Relaxed structures: Sc5Sb4Se

One point defect at a time was put into Sc5Sb4Se: Sb-on-Sc antisite (site 2 of 3); Sc interstitial. The perfect cell has 30 atoms. Its lattice was held, and the atoms relaxed.

A neutral Sb-on-Sc antisite (site 2 of 3) in Sc5Sb4Se (Immm), 30-atom cell, relaxed in r2SCAN:
30
Lattice="-4.0939 5.8143 0 -8.1878 -5.8143 0 -2.0469 2.9072 10.2733" pbc="T T T"
Se -8.188 2.907 0.009
Sc -6.133 -2.892 1.94
Sc -6.149 2.892 1.94
Sc -2.047 2.907 1.91
Sb -10.234 0.005 2.028
Sb -6.141 0 2.029
Sb -2.048 -0.005 2.028
Sb -8.197 -2.867 4.022
Sb -8.188 2.907 4.042
Sb -4.085 2.867 4.022
Sc -8.16 0.042 4.12
Sc -4.121 -0.042 4.12
Sb -4.094 5.814 4.237
Sc -10.231 2.931 6.14
Sc -6.144 2.884 6.14
Sb -6.141 0 6.234
Sc -2.047 2.907 6.152
Sb -10.185 0.009 6.263
Sb -6.19 5.805 6.263
Sb -12.275 2.904 8.222
Sb -8.188 2.907 8.22
Sb -4.101 2.91 8.222
Sc -4.094 5.814 8.34
Sc -8.139 -0.004 8.366
Sc -8.237 5.818 8.366
Sc -2.047 2.907 10.249
Se -10.225 0.004 10.26
Sc -10.217 2.884 10.252
Sc -6.158 2.93 10.252
Se -6.15 5.81 10.26

A neutral Sb-on-Sc antisite (site 2 of 3) in Sc5Sb4Se (Immm), 30-atom cell, relaxed in PBEsol:
30
Lattice="-4.035 5.7391 0 -8.0699 -5.7391 0 -2.0175 2.8696 10.1444" pbc="T T T"
Se -8.07 2.87 0.021
Sc -2.017 2.87 1.844
Sc -6.046 -2.854 1.886
Sc -6.059 2.854 1.886
Sb -10.093 0.005 2.017
Sb -6.052 0 2.007
Sb -2.012 -0.005 2.017
Sb -8.083 -2.823 3.954
Sb -4.022 2.823 3.954
Sb -8.07 2.87 3.98
Sc -8.037 0.042 4.072
Sc -4.067 -0.042 4.072
Sb -4.035 5.739 4.219
Sc -6.054 2.845 6.048
Sc -10.086 2.894 6.048
Sc -2.017 2.87 6.061
Sb -10.017 0.01 6.206
Sb -6.052 0 6.168
Sb -6.122 5.729 6.206
Sb -12.098 2.865 8.104
Sb -8.07 2.87 8.105
Sb -4.042 2.874 8.104
Sc -8.015 -0.004 8.299
Sc -8.125 5.743 8.299
Sc -4.035 5.739 8.26
Se -10.076 0.003 10.128
Sc -10.074 2.849 10.123
Sc -6.066 2.89 10.123
Sc -2.017 2.87 10.117
Se -6.064 5.736 10.128

A neutral Sc interstitial in Sc5Sb4Se (Immm), 30-atom cell, relaxed in r2SCAN:
31
Lattice="-4.0939 5.8143 0 -8.1878 -5.8143 0 -2.0469 2.9072 10.2733" pbc="T T T"
Sc -8.225 -1.737 1.423
Sc -6.13 2.883 1.924
Sb -2.04 -0.073 1.983
Sb -10.276 -0.019 1.993
Sb -6.142 -0.017 1.977
Sc -5.693 -2.982 2.057
Sc -2.483 2.699 2.09
Sb -8.177 -2.946 3.922
Sc -4.082 -0.018 4.085
Sc -4.141 5.778 4.09
Sc -8.174 0.021 4.18
Sb -8.059 2.901 4.154
Sb -4.225 2.881 4.172
Sb -10.263 -0.061 6.145
Sc -2.035 2.845 6.098
Sc -10.223 2.853 6.105
Sb -6.108 -0.052 6.162
Sb -6.155 5.766 6.162
Sc -6.157 2.856 6.258
Sc -8.176 -0.034 8.152
Sb -12.246 2.827 8.165
Sb -4.064 2.839 8.181
Sb -8.238 2.865 8.22
Sc -4.128 5.727 8.196
Sc -8.169 5.777 8.237
Se -10.22 -0.526 9.922
Sc -10.231 3.534 10.097
Se -6.099 0.252 10.185
Sc -6.128 2.95 10.205
Se -6.165 5.726 10.204
Sc -6.136 8.441 10.18

A neutral Sc interstitial in Sc5Sb4Se (Immm), 30-atom cell, relaxed in PBEsol:
31
Lattice="-4.035 5.7391 0 -8.0699 -5.7391 0 -2.0175 2.8696 10.1444" pbc="T T T"
Sc -8.253 -1.65 1.214
Sc -5.691 -2.908 1.945
Sb -1.987 -0.059 1.943
Sb -6.091 -0.018 1.946
Sc -6.058 2.852 1.859
Sb -10.19 0.024 2.059
Sc -2.471 2.683 2.12
Sb -8.071 -2.886 3.791
Sc -4.003 -0.024 4.015
Sc -8.07 0.017 4.122
Sb -7.959 2.864 4.055
Sc -4.12 5.711 4.089
Sb -4.215 2.841 4.159
Sc -10.08 2.82 5.972
Sc -1.971 2.8 6.005
Sb -10.113 -0.064 6.091
Sb -5.99 -0.045 6.056
Sb -6.063 5.686 6.134
Sc -6.11 2.822 6.218
Sc -7.997 -0.044 8.045
Sb -12.016 2.758 8.057
Sb -8.167 2.814 8.136
Sb -3.97 2.797 8.08
Sc -4.017 5.624 8.187
Sc -8.048 5.692 8.175
Se -9.879 -0.642 9.85
Se -6.003 0.317 10.04
Sc -10.09 3.569 10.008
Sc -6.036 2.938 10.075
Se -6.069 5.61 10.094
Sc -5.984 8.232 10.06
